Computed properties of Ta3Ru4Al (R-3m)

The starting structure is that of TiRu2Al (Fm-3m), with half of the Al replaced by Ta and Ti replaced by Ta in one ordered arrangement.

The geometry is from r2SCAN (our DFT code, 500 eV cutoff) under symmetry constraints. Single-point runs followed with the hybrid HSE06 (our DFT code). Values from PBEsol (our DFT code) and the machine-learned potential MACE-MPA-0 follow a separate relaxation.

Computing times, on virtual CPUs of a shared AMD EPYC server
Method | k-points | One run
r2SCAN (our DFT code) | 9×9×9 | 73 s on 1 CPU
r2SCAN (VASP) | 9×9×9 | not given
PBEsol (our DFT code) | 9×9×9 | 50 s on 1 CPU
r2SCAN+rVV10 (our DFT code) | 9×9×9 | 47 s on 1 CPU
TM (VASP) | 9×9×9 | not given
HSE06 (our DFT code) | 9×9×9 | 49 s on 12 CPUs
MACE-MPA-0 | n/a | under 1 s on 1 CPU
One run is the wall time to compute the 8-atom cell from scratch, at fixed geometry with those k-points, plus any analysis of its bands, orbitals and charges, which differs between methods.

HSE06 tends to make a metal's bands too wide and its moments too large, so a GGA is often nearer to measurement. The density of states is a broadened average over interpolated bands, and can be 20% or more from the value at the Fermi level itself.

The crystal is trigonal (R-3m). Its primitive cell in fractional coordinates:
a, b, c = 4.382, 4.382, 7.684 Å; α, β, γ = 90°, 73.43°, 60°
Al 0 0.5 0.5
Ru 0.7474 0.1263 0.3789
Ru 0.2437 0.3782 0.1345
Ru 0.7563 0.6218 0.8655
Ru 0.2526 0.8737 0.6211
Ta 0 0 0
Ta 0.4968 0.7516 0.2548
Ta 0.5032 0.2484 0.7452

Formation energy (eV/atom): r2SCAN gives −0.570, PBEsol gives −0.488, MACE-MPA-0 gives −0.509
Volume per atom (Å³): r2SCAN gives 15.08, PBEsol gives 14.90, MACE-MPA-0 gives 15.25
Bulk modulus (GPa): PBEsol gives 266, MACE-MPA-0 gives 253
Density of states at E_F (states/eV per atom): r2SCAN gives 0.75, HSE06 gives 0.58, PBEsol gives 0.78
Shear modulus (GPa): PBEsol gives 57, MACE-MPA-0 gives 63
Debye temperature from elasticity (K): PBEsol gives 280, MACE-MPA-0 gives 296
Highest phonon at Γ (cm⁻¹): PBEsol gives 316, MACE-MPA-0 gives 289

It has no band gap in r2SCAN, and the states at the Fermi level are mainly Ru d and Ta d. It has none in HSE06 either.

At 0 K, PBEsol finds no imaginary vibration at the zone centre.